Crystal record: Sr4LaMn5O15 (C2/m)

The starting structure is that of Sr4LaTi5O15 (C2/m), with Ti replaced by Mn.

VASP relaxed the atoms and the lattice in PBE+U, with PBE PAW potentials (O, Mn_pv, Sr_sv, La), a 520 eV cutoff, Gaussian smearing of 0.05 eV, U = 3.9 eV on Mn d and 5×5×4 k-points along the computed cell's own vectors. r2SCAN was run once at that geometry, with no U, from the same starting spins. The spins are collinear and spin–orbit coupling is left out, so no moment has an orbital part. An atom's moment is the part within a sphere round it, so the atoms' moments needn't add up to the cell's. In a test, such moments on V to Ni lay typically 0.2 to 0.4 μB from measured ordered moments. In a test, a search of spin orders like the one below ended with antiparallel spins for three in four known antiferromagnets, and with parallel ones for seven in eight ferromagnets.

Computing times, on virtual CPUs of a shared Intel Xeon server
Method | k-points | Work | Runs | Total CPU time
PBE+U (VASP) | 5×5×4 | 1 cell of 25 atoms, relaxed | 5 | 7.2 h
r2SCAN (VASP) | 5×5×4 | 1 cell of 25 atoms, fixed geometry | 1 | 3 h
A total includes any relaxation, mostly from another method's geometry, and further runs for band edges, spin states, other properties or references, whose cells and meshes can differ.

In a metal, r2SCAN tends to overstate moments. The PBE+U formation energy is against the pure elements, each relaxed by the same method but with no U on Mn. It includes the fitted corrections of Wang et al. (2021) that the Materials Project uses: −0.687 eV for each O and −1.668 eV for each Mn. In a test on known compounds, such values lay typically 0.05 eV per atom from measured enthalpies, and over 0.18 in one case of ten. It doesn't show whether the crystal is stable against other compounds.

Net spin moment of the 25-atom cell: PBE+U gives 16.00 μB, r2SCAN gives 16.00 μB
Formation energy: PBE+U gives −2.587 eV/atom
Volume: PBE+U gives 11.69 Å³ per atom

In PBE+U the state given has parallel spins, and no gap or one of under 0.1 eV. Its spins started with sizes of 5 μB on Mn. The crystal was first relaxed from a start with parallel spins, and two other patterns of signs were then tried at that geometry. The first state is the one given. The nearest other had antiparallel spins that don't cancel, with a net moment of 10.00 μB for this cell, and lay 19 meV per atom of Mn above it. An order that wasn't tried may lie lower. The relaxation kept the symmetry of the atoms and their starting spins. Any distortions of under 0.02 Å were then averaged out.

The crystal is monoclinic, C2/m (No. 12), with a = 16.487 Å, b = 5.486 Å, c = 6.720 Å, β = 105.9°. These and the sites are of the conventional cell, and the computed one has 25 atoms.

Element | Site | Position | Spin moment in PBE+U (μB) | Spin moment in r2SCAN (μB)
O | 8j | 0.1450, 0.2453, 0.0992 | −0.06 | 0.01
O | 4f | 1/4, 1/4, 1/2 | −0.05 | 0.03
O | 8j | 0.4513, 0.2542, 0.2944 | −0.05 | 0.02
O | 4i | 0.2985, 0, 0.1930 | −0.04 | 0.03
O | 4i | 0.0983, 0, 0.3955 | −0.06 | 0.02
O | 2b | 0, 1/2, 0 | −0.07 | 0.00
Mn | 4i | 0.2006, 0, 0.3017 | 3.31 | 3.06
Mn | 4i | 0.3991, 0, 0.0997 | 3.27 | 3.01
Mn | 2c | 0, 0, 1/2 | 3.26 | 3.01
Sr | 4i | 0.3996, 0, 0.5992 | 0.01 | 0.00
Sr | 4i | 0.2001, 0, 0.7994 | 0.01 | 0.00
La | 2a | 0, 0, 0 | 0.03 | 0.02